Crystal record: Co10CuPd (P-6m2)

This crystal was derived from Co5Ag (P-6m2; itself made from Co by substitution) by replacing Ag by Cu, then making a 1 + 1 superlattice of Cu and Pd (0001) planes.

Method
We optimised the atoms and lattice with plane-wave PBEsol in VASP, keeping the symmetry. We then ran r2SCAN (GPAW) on the result. For comparison we relaxed it with the machine-learned potential SevenNet-l3i5.

Computing times, on virtual CPUs of a shared Intel Xeon server
Method | k-points | One run
PBEsol (VASP) | 14×14×1 | not given
r2SCAN (GPAW) | 14×14×1 | 7.9 min on 8 CPUs
mBEEF (VASP) | 14×14×1 | not given
SevenNet-l3i5 | n/a | under 1 s on 1 CPU
PBEsol+DMFT (w2dynamics) | 16×16×2 | not given
One run is the wall time to compute the 12-atom cell from scratch, at fixed geometry with those k-points, plus any analysis of its bands, orbitals and charges, which differs between methods. DMFT's k-points and times are for primitive cells, which can have fewer atoms, and one run covers its bands and all the iterations of its loop.

The density of states is a broadened average over interpolated bands, and can be 20% or more from the value at the Fermi level itself. The spins were started parallel, and another order may lie lower. The k-mesh alone can make changes of about 3% in the density of states, so its trend here is hardly resolved.

Structure
The crystal is hexagonal (P-6m2). Its primitive cell in POSCAR format:
Co10CuPd
1.0
2.4966 0 0
-1.2483 2.1622 0
0 0 24.1242
Co Pd Cu
10 1 1
Direct
0.6667 0.3333 0.1585
0.6667 0.3333 0.6641
0.6667 0.3333 0.3415
0.6667 0.3333 0.8359
0.3333 0.6667 0.4214
0.3333 0.6667 0.9155
0.6667 0.3333 0.9971
0.6667 0.3333 0.5029
0.3333 0.6667 0.0786
0.3333 0.6667 0.5845
0.3333 0.6667 0.25
0.3333 0.6667 0.75

Properties
Property | PBEsol | SevenNet-l3i5 | r2SCAN
Formation energy (eV/atom) | 0.063 | 0.020 | n/a
Spin moment per atom (μB) | 1.33 | n/a | 1.50
Volume per atom (Å³) | 10.85 | 11.46 | n/a
Bulk modulus (GPa) | n/a | 183 | n/a
Density of states within 0.4 eV of E_F (states/eV per atom) | 0.97 | n/a | 0.76

It has no band gap in PBEsol, and the states at the Fermi level are mainly Co d. Dynamical mean-field theory (PBEsol+DMFT in w2dynamics; U = 7.3 eV and J = 0.88 eV on Co d; U = 5.1 eV and J = 0.7 eV on Pd d) describes the paramagnet at 600 K. Such results depend on U and J. The paramagnet is a Fermi liquid. It has a mass enhancement of 2.2 and unscreened d moments of up to 0.9 μB.

Stability
At 0 K, SevenNet-l3i5 finds no imaginary vibration at the zone centre. In PBEsol it is unstable against its elements.